Crystal record: Y4AgHg2Cd (R-3m)

Y4AgHg2Cd was derived from Y4AgHg2In (R-3m; itself made from Ba2HgCd by substitution) by replacing In by Cd.

The geometry is from r2SCAN (our DFT code, 500 eV cutoff) under symmetry constraints. Values from PBEsol (our DFT code) and the machine-learned potential MACE-MPA-0 follow a separate relaxation.

Computing times, on virtual CPUs of a shared Intel Xeon (Granite Rapids) server
Method | k-points | One run
r2SCAN (our DFT code) | 9×9×9 | 3.7 min on 2 CPUs
r2SCAN (VASP) | 9×9×9 | not given
PBEsol (our DFT code) | 9×9×9 | 3.7 min on 1 CPU
r2SCAN+SOC (our DFT code) | 9×9×9 | 6.9 min on 4 CPUs
MACE-MPA-0 | n/a | under 1 s on 1 CPU
One run is the wall time to compute the 8-atom cell from scratch, at fixed geometry with those k-points, plus any analysis of its bands, orbitals and charges, which differs between methods.

The density of states is a broadened average over interpolated bands, and can be 20% or more from the value at the Fermi level itself.

The crystal is trigonal (R-3m). Its primitive cell in POSCAR format:
Y4AgHg2Cd
1.0
0 -2.6095 4.5198
0 -2.6095 -4.5198
8.5171 2.6095 -1.5066
Y Ag Cd Hg
4 1 1 2
Direct
0.7553 0.3776 0.1329
0.2447 0.6224 0.8671
0.7454 0.8727 0.6181
0.2546 0.1273 0.3819
0 0.5 0.5
0 0 0
0.5051 0.2526 0.7577
0.4949 0.7474 0.2423

Property | Method and value
Formation energy (eV/atom) | r2SCAN gives −0.497, PBEsol gives −0.490, MACE-MPA-0 gives −0.435
Volume per atom (Å³) | r2SCAN gives 25.11, PBEsol gives 24.29, MACE-MPA-0 gives 25.58
Bulk modulus (GPa) | PBEsol gives 72, MACE-MPA-0 gives 61
Density of states at E_F (states/eV per atom) | r2SCAN gives 0.61, PBEsol gives 0.92
Shear modulus (GPa) | PBEsol gives 30, MACE-MPA-0 gives 27
Debye temperature from elasticity (K) | PBEsol gives 217, MACE-MPA-0 gives 207

It has no band gap in r2SCAN.

At 0 K, MACE-MPA-0 finds no imaginary vibration in a supercell of 32 atoms.